Trigonal Ga4PBiSb2 from first principles

Ga4PBiSb2 was built from B4PAsSb2 (R3m; itself made from BAs by substitution) by replacing As by Bi, then replacing B by Ga.

The geometry is from r2SCAN (our DFT code, 500 eV cutoff) under symmetry constraints. Values from PBEsol (our DFT code) and the machine-learned potential PET-MAD-S 1.6 follow a separate relaxation.

Computing times, on virtual CPUs of a shared AMD EPYC server
Method | k-points | One run
r2SCAN (our DFT code) | 10×10×10 | 3.1 min on 2 CPUs
r2SCAN (VASP) | 10×10×10 | not given
PBEsol (our DFT code) | 10×10×10 | 3.5 min on 1 CPU
TASK (VASP) | 10×10×10 | not given
HSE06 (our DFT code) | 10×10×10 | 1.8 min on 16 CPUs
PET-MAD-S 1.6 | n/a | under 1 s on 1 CPU
One run is the wall time to compute the 8-atom cell from scratch, at fixed geometry with those k-points, plus any analysis of its bands, orbitals and charges, which differs between methods.

The formation energy's elemental references include orthorhombic P. The density of states is a broadened average over interpolated bands, and can be 20% or more from the value at the Fermi level itself.

The crystal is trigonal, R3m (No. 160, hexagonal axes), with a = 4.260 Å, c = 41.807 Å. Its sites are Ga 3a (0, 0, 0.0569), 3a (0, 0, 0.8089), 3a (0, 0, 0.5657), 3a (0, 0, 0.3179); P 3a (0, 0, 0.0003); Bi 3a (0, 0, 0.5003); Sb 3a (0, 0, 0.7458), 3a (0, 0, 0.2541).

At 0 K, PET-MAD-S 1.6 finds no imaginary vibration in a supercell of 32 atoms.

Method | Formation energy (eV/atom) | Volume per atom (Å³) | Bulk modulus (GPa) | Density of states at E_F (states/eV per atom)
r2SCAN | −0.176 | 27.37 | n/a | 0.06
PBEsol | −0.079 | 27.10 | n/a | 0.08
PET-MAD-S 1.6 | −0.180 | 27.44 | 51 | n/a

It has no band gap in r2SCAN. It has none in HSE06 either.